Relaxed structures: BaMg2P2

In BaMg2P2, every P atom was replaced by As or Sb. Each began in the structure of BaMg2P2, and the atoms and the lattice relaxed within its symmetry.

BaMg2P2 (Fddd), relaxed in LDA (GPAW):
{"group": "Fddd", "origin": 2, "cell": {"a": 8.329, "b": 10.635, "c": 10.949}, "sites": [["Ba", "8b", 0.125, 0.125, 0.625], ["Mg", "16g", 0.125, 0.125, 0.2571], ["P", "16f", 0.125, 0.3265, 0.125]]}

BaMg2Sb2 (Fddd), relaxed in r2SCAN (VASP):
{"group": "Fddd", "origin": 2, "cell": {"a": 9.562, "b": 11.8, "c": 11.804}, "sites": [["Ba", "8a", 0.125, 0.125, 0.125], ["Mg", "16f", 0.125, 0.2569, 0.625], ["Sb", "16g", 0.125, 0.125, 0.4184]]}

BaMg2Sb2 (Fddd), relaxed in PBEsol (VASP):
{"group": "Fddd", "origin": 2, "cell": {"a": 9.585, "b": 11.58, "c": 11.708}, "sites": [["Ba", "8a", 0.125, 0.125, 0.125], ["Mg", "16f", 0.125, 0.2576, 0.625], ["Sb", "16g", 0.125, 0.125, 0.4164]]}

BaMg2Sb2 (Fddd), relaxed in LDA (GPAW):
{"group": "Fddd", "origin": 2, "cell": {"a": 9.469, "b": 11.419, "c": 11.592}, "sites": [["Ba", "8a", 0.125, 0.125, 0.125], ["Mg", "16f", 0.125, 0.2578, 0.625], ["Sb", "16g", 0.125, 0.125, 0.4169]]}

BaMg2As2 (Fddd), held on the lattice of BaMg2P2, relaxed in r2SCAN (VASP):
{"group": "Fddd", "origin": 2, "cell": {"a": 8.381, "b": 10.777, "c": 11.212}, "sites": [["As", "16f", 0.125, 0.3277, 0.125], ["Ba", "8b", 0.125, 0.125, 0.625], ["Mg", "16g", 0.125, 0.125, 0.2552]]}

BaMg2As2 (Fddd), held on the lattice of BaMg2P2, relaxed in PBEsol (VASP):
{"group": "Fddd", "origin": 2, "cell": {"a": 8.412, "b": 10.698, "c": 11.062}, "sites": [["As", "16f", 0.125, 0.33, 0.125], ["Ba", "8b", 0.125, 0.125, 0.625], ["Mg", "16g", 0.125, 0.125, 0.2555]]}
